Relaxed structures: Mg6PtGa2

Films of Mg6PtGa2 with (10-10) faces were cut to different thicknesses. Each has the bulk's composition, and bare surfaces. The in-plane lattice was held at the bulk's, and all atoms relaxed.

Mg6PtGa2 (P-62m), relaxed in r2SCAN:
{"group": "P-62m", "cell": {"a": 7.701, "c": 3.36}, "sites": [["Ga", "2d", "1/3", "2/3", 0.5], ["Mg", "3f", 0, 0.3769, 0], ["Mg", "3g", 0, 0.734, 0.5], ["Pt", "1a", 0, 0, 0]]}

Mg6PtGa2 (P-62m), relaxed in PBEsol:
{"group": "P-62m", "cell": {"a": 7.701, "c": 3.342}, "sites": [["Ga", "2d", "1/3", "2/3", 0.5], ["Mg", "3f", 0, 0.3754, 0], ["Mg", "3g", 0, 0.7326, 0.5], ["Pt", "1a", 0, 0, 0]]}

Mg6PtGa2 (P-62m), relaxed in r2SCAN+D3(BJ):
{"group": "P-62m", "cell": {"a": 7.667, "c": 3.299}, "sites": [["Ga", "2d", "1/3", "2/3", 0.5], ["Mg", "3f", 0, 0.3767, 0], ["Mg", "3g", 0, 0.731, 0.5], ["Pt", "1a", 0, 0, 0]]}

The (10-10) surface of Mg6PtGa2 (P-62m), 6.7 Å film, relaxed in r2SCAN:
9
Lattice="7.7017 0 0 0 3.3598 0 0 0 18.0206" pbc="T T F"
Mg 2.322 0 6.53
Ga 7.7 1.678 6.786
Mg 4.889 1.681 7.175
Pt 3.908 0.001 9.01
Mg 1.841 1.682 9.01
Mg 6.79 3.359 9.01
Mg 4.889 1.681 10.845
Ga 7.7 1.678 11.235
Mg 2.322 0 11.49

The (10-10) surface of Mg6PtGa2 (P-62m), 6.7 Å film, relaxed in PBEsol:
9
Lattice="7.7011 0 0 0 3.3422 0 0 0 18.0206" pbc="T T F"
Mg 2.336 0 6.536
Ga 7.698 1.671 6.774
Mg 4.895 1.671 7.164
Pt 3.9 0 9.01
Mg 6.775 0 9.01
Mg 1.821 1.671 9.01
Mg 4.895 1.671 10.856
Ga 7.698 1.671 11.247
Mg 2.336 0 11.485

The (10-10) surface of Mg6PtGa2 (P-62m), 13.4 Å film, relaxed in r2SCAN:
18
Lattice="7.7017 0 0 0 3.3598 0 0 0 24.7369" pbc="T T F"
Mg 2.246 0 6.667
Ga 0.006 1.68 6.842
Mg 4.947 1.68 7.196
Pt 3.874 3.359 8.948
Mg 6.799 0 9.04
Mg 1.816 1.68 9.118
Mg 4.853 1.679 10.754
Ga 0.011 1.682 11.295
Mg 2.403 0 11.597
Mg 6.254 0 13.14
Ga 3.862 1.682 13.442
Mg 1.003 1.679 13.983
Mg 5.667 1.68 15.619
Mg 2.948 0 15.697
Pt 0.024 3.359 15.789
Mg 1.096 1.68 17.541
Ga 3.857 1.68 17.895
Mg 6.097 0 18.07

The (10-10) surface of Mg6PtGa2 (P-62m), 13.4 Å film, relaxed in PBEsol:
18
Lattice="7.7011 0 0 0 3.3422 0 0 0 24.7369" pbc="T T F"
Mg 2.262 0 6.663
Ga 0.002 1.671 6.835
Mg 4.941 1.671 7.182
Mg 6.779 0 9.039
Pt 3.873 3.342 8.958
Mg 1.803 1.671 9.11
Mg 4.866 1.67 10.768
Ga 0.013 1.673 11.294
Mg 2.415 0 11.575
Mg 6.265 0 13.162
Ga 3.863 1.673 13.442
Mg 1.016 1.67 13.969
Mg 5.653 1.671 15.627
Mg 2.929 0 15.698
Pt 0.022 3.342 15.779
Mg 1.09 1.671 17.555
Ga 3.852 1.671 17.902
Mg 6.113 0 18.074

The (10-10) surface of Mg6PtGa2 (P-62m), 20.1 Å film, relaxed in r2SCAN:
27
Lattice="7.7017 0 0 0 3.3598 0 0 0 31.4532" pbc="T T F"
Mg 2.244 0 6.676
Ga 0.005 1.68 6.843
Mg 4.94 1.68 7.225
Pt 3.88 0 8.99
Mg 6.803 0 9.047
Mg 1.818 1.68 9.131
Mg 4.871 1.68 10.792
Ga 0 1.68 11.304
Mg 2.41 0 11.604
Mg 6.247 0 13.205
Ga 3.854 1.68 13.509
Mg 1.02 1.68 13.96
Mg 2.898 0 15.727
Pt 7.692 0 15.727
Mg 5.646 1.68 15.727
Mg 1.02 1.68 17.494
Ga 3.854 1.68 17.944
Mg 6.247 0 18.248
Mg 2.41 0 19.849
Ga 0 1.68 20.149
Mg 4.871 1.68 20.661
Mg 1.818 1.68 22.323
Mg 6.803 0 22.407
Pt 3.88 0 22.463
Mg 4.94 1.68 24.228
Ga 0.005 1.68 24.61
Mg 2.244 0 24.778

The (10-10) surface of Mg6PtGa2 (P-62m), 20.1 Å film, relaxed in PBEsol:
27
Lattice="7.7011 0 0 0 3.3422 0 0 0 31.4532" pbc="T T F"
Mg 2.264 0 6.658
Ga -0.001 1.671 6.833
Mg 4.931 1.671 7.203
Mg 6.78 0 9.045
Pt 3.877 3.342 8.995
Mg 1.804 1.671 9.115
Mg 4.879 1.67 10.803
Ga 0.002 1.677 11.298
Mg 2.419 0 11.582
Mg 6.257 0 13.218
Ga 3.856 1.669 13.508
Mg 1.028 1.67 13.947
Mg 5.639 1.671 15.727
Mg 2.887 3.341 15.727
Pt 7.696 3.341 15.727
Mg 1.028 1.67 17.506
Ga 3.856 1.669 17.946
Mg 6.257 0 18.235
Mg 2.419 0 19.871
Ga 0.002 1.677 20.155
Mg 4.879 1.67 20.65
Mg 1.804 1.671 22.338
Mg 6.78 0 22.409
Pt 3.877 3.342 22.458
Mg 4.931 1.671 24.25
Ga -0.001 1.671 24.62
Mg 2.264 0 24.795

The (10-10) surface of Mg6PtGa2 (P-62m), 20.1 Å film, relaxed in r2SCAN+D3(BJ):
27
Lattice="7.6671 0 0 0 3.2989 0 0 0 31.4532" pbc="T T F"
Mg 2.26 0 6.669
Ga 0 1.649 6.841
Mg 4.92 1.649 7.217
Pt 3.867 0 9.02
Mg 6.757 0 9.072
Mg 1.787 1.649 9.138
Mg 4.859 1.649 10.836
Ga 0 1.649 11.31
Mg 2.399 0 11.608
Mg 6.222 0 13.219
Ga 3.835 1.649 13.515
Mg 1.025 1.649 13.945
Mg 2.881 0 15.727
Pt 7.66 0 15.727
Mg 5.602 1.649 15.727
Mg 1.025 1.649 17.508
Ga 3.835 1.649 17.938
Mg 6.222 0 18.234
Mg 2.399 0 19.845
Ga 0 1.649 20.144
Mg 4.859 1.649 20.618
Mg 1.787 1.649 22.315
Pt 3.867 0 22.433
Mg 6.757 0 22.381
Mg 4.92 1.649 24.236
Ga 0 1.649 24.612
Mg 2.26 0 24.784
